Computed properties of Pd2GeSi (Pmma)

This crystal was derived from Pt2GeSi (P21; itself made from NiSi by substitution) by replacing Pt by Pd.

The geometry is from PBE (VASP, 500 eV cutoff) under symmetry constraints. Values from the machine-learned potential PET-OMat-S follow a separate relaxation.

Computing times, on virtual CPUs of a shared server
Method | k-points | One run
PBE (VASP) | 8×8×8 | not given
r2SCAN (GPAW) | 8×8×8 | 4.4 min on 8 CPUs
PET-OMat-S | n/a | under 1 s on 1 CPU
One run is the wall time to compute the 8-atom cell from scratch, at fixed geometry with those k-points, plus any analysis of its bands, orbitals and charges, which differs between methods.

The density of states is a broadened average over interpolated bands, and can be 20% or more from the value at the Fermi level itself.

Orthorhombic, Pmma (No. 51), with a = 4.887 Å, b = 4.888 Å, c = 5.129 Å
Si 2f (1/4, 1/2, 0.666)
Ge 2e (1/4, 0, 0.339)
Pd 2f (1/4, 1/2, 0.165), 2e (3/4, 0, 0.164)

Property | Method and value
Formation energy (eV/atom) | PBE gives −0.423, PET-OMat-S gives −0.426
Volume per atom (Å³) | PBE gives 15.32, PET-OMat-S gives 15.27
Bulk modulus (GPa) | PET-OMat-S gives 135
Density of states at E_F (states/eV per atom) | PBE gives 0.26

It has no band gap in PBE. Local-orbital optB88-vdW in the program CP2K disagrees on the formation energy, giving −0.301 eV/atom.

At 0 K, PET-OMat-S finds no imaginary vibration in a supercell of 64 atoms.